Computed properties of K6Cl5I (Cmmm)

This crystal was derived from Na6Cl5I (Cmmm; itself made from NaCl by substitution) by replacing Na by Ag, then replacing Ag by K.

Structure relaxed by PBEsol in the program GPAW. Also run on that structure: the hybrid HSE06@PBE (GPAW). Relaxed separately: the machine-learned potential PET-OMAD-S.

Computing times, on virtual CPUs of a shared server
Method | k-points | One run
PBEsol (GPAW) | 5×5×4 | 4.6 min on 6 CPUs
HSE06@PBE (GPAW) | 3×3×2 | 5.1 min on 4 CPUs
PET-OMAD-S | n/a | under 1 s on 1 CPU
One run is the wall time to compute the 12-atom cell from scratch, at fixed geometry with those k-points, plus any analysis of its bands, orbitals and charges, which differs between methods.

Spin-orbit coupling is left out of the properties listed below, though the crystal holds I. The formation energy's elemental references include the I2 molecule.

The crystal is orthorhombic (Cmmm). Its primitive cell in POSCAR format:
K6Cl5I
1.0
7.9852 6.0722 0
-10.0317 -0.0073 0
0 0 6.4001
K Cl I
6 5 1
Direct
0 0 0
0.6645 0.3355 0
0.8233 0.1767 0.5
0.3355 0.6645 0
0.5 0.5 0.5
0.1767 0.8233 0.5
0.6643 0.3357 0.5
0.3357 0.6643 0.5
0.5 0.5 0
0.1692 0.8308 0
0.8308 0.1692 0
0 0 0.5

Property | Method and value
Band gap (eV) | PBEsol gives 4.51, HSE06@PBE gives 5.65
Formation energy (eV/atom) | PBEsol gives −1.917, PET-OMAD-S gives −1.894
Volume per atom (Å³) | PBEsol gives 32.46, PET-OMAD-S gives 32.84
Bulk modulus (GPa) | PET-OMAD-S gives 17
Harmonic-mean electron mass (m_e) | PBEsol gives 0.418
Harmonic-mean hole mass (m_e) | PBEsol gives 1.45

In PBEsol the gap is direct; the valence edge is mainly I p; the conduction edge is mainly Cl s and K s. mBJ in the program VASP has no result, as it failed a test of convergence.

At 0 K, PET-OMAD-S finds no imaginary vibration in a supercell of 24 atoms.